TiRh6Ga (P4/mmm)

This crystal was derived from HfRh6Ga (P4/mmm) by replacing Hf by Ti.

We optimised the atoms and lattice with plane-wave r2SCAN in VASP, keeping the symmetry. We then ran all-electron WC (FLEUR) on the result. For comparison we relaxed it with PBEsol (Quantum ESPRESSO) and the machine-learned potential PET-OMat-S.

Computing times, on virtual CPUs of a shared Intel Xeon server
Method | k-points | One run
r2SCAN (VASP) | 7×7×10 | not given
r2SCAN (GPAW) | 7×7×10 | 2.2 min on 8 CPUs
PBEsol (Quantum ESPRESSO) | 7×7×10 | not given
WC (FLEUR) | 7×7×10 | not given
r2SCAN-L (VASP) | 7×7×10 | not given
PET-OMat-S | n/a | under 1 s on 1 CPU
One run is the wall time to compute the 8-atom cell from scratch, at fixed geometry with those k-points, plus any analysis of its bands, orbitals and charges, which differs between methods.

The density of states is a broadened average over interpolated bands, and can be 20% or more from the value at the Fermi level itself.

The crystal is tetragonal (P4/mmm). Its primitive cell in extended XYZ format, in Å:
8
Lattice="5.4026 0 0 0 5.4026 0 0 0 3.8116" pbc="T T T"
Ga 2.701 2.701 0
Rh 0 2.701 0
Rh 2.701 0 0
Rh 1.358 1.358 1.906
Rh 4.045 4.045 1.906
Rh 4.045 1.358 1.906
Rh 1.358 4.045 1.906
Ti 0 0 0

Formation energy (eV/atom): r2SCAN gives −0.506, PBEsol gives −0.482, PET-OMat-S gives −0.457
Volume per atom (Å³): r2SCAN gives 13.91, PBEsol gives 13.67, PET-OMat-S gives 14.21
Bulk modulus (GPa): PET-OMat-S gives 211
Density of states at E_F (states/eV per atom): r2SCAN gives 0.77, PBEsol gives 0.84, WC gives 0.85

It has no band gap in r2SCAN, and the states at the Fermi level are mainly Rh d.

At 0 K, PET-OMat-S finds no imaginary vibration in a supercell of 64 atoms.